Relaxed structures: ZnSnSb2

Films of ZnSnSb2 with (110) faces were cut to different thicknesses. Each has the bulk's composition, and bare surfaces. The in-plane lattice was held at the bulk's, and all atoms relaxed.

The (110) surface of ZnSnSb2 (I-42d), 4.4 Å film, relaxed in PBEsol (VASP):
8
Lattice="7.714 0.0001 0 -2.6067 7.2603 0 0 0 15.4681" pbc="T T F"
Sb 0.979 4.502 6.237
Sb 6.297 1.199 6.483
Sn 1.446 6.988 7.321
Zn -1.088 3.647 7.567
Zn 2.769 3.647 7.901
Sn -2.411 6.988 8.147
Sb 2.44 1.199 8.985
Sb 4.836 4.502 9.231

The (110) surface of ZnSnSb2 (I-42d), 6.7 Å film, relaxed in PBEsol (VASP):
12
Lattice="7.714 0.0001 0 -2.6067 7.2603 0 0 0 17.6873" pbc="T T F"
Sb 1.258 4.454 6.348
Sb 6.5 0.944 6.366
Sn 1.421 7.099 7.132
Zn -1.023 3.459 7.162
Sb 4.759 4.47 8.67
Sn 7.598 0.081 8.844
Zn 2.034 3.996 8.844
Sb 2.508 1.271 9.017
Zn 1.506 7.055 10.526
Sn -1.093 3.524 10.555
Sb 6.415 0.823 11.321
Sb 1.341 4.571 11.34

The (110) surface of ZnSnSb2 (I-42d), 8.9 Å film, relaxed in PBEsol (VASP):
16
Lattice="7.714 0.0001 0 -2.6067 7.2603 0 0 0 19.9065" pbc="T T F"
Sb 1.268 4.444 6.314
Sb 6.482 0.936 6.378
Zn -0.974 3.445 7.173
Sn 1.44 7.046 7.182
Zn 2.357 3.85 8.663
Sb 4.929 4.463 8.737
Sn 7.604 0.035 8.815
Sb 2.484 1.193 9.031
Sb 1.181 4.823 10.876
Sn 6.3 3.665 11.092
Zn 3.66 0.22 11.244
Sb 6.233 0.833 11.17
Sn 2.744 3.416 12.724
Zn -2.278 7.075 12.734
Sb 5.179 4.566 13.528
Sb 2.571 0.814 13.592
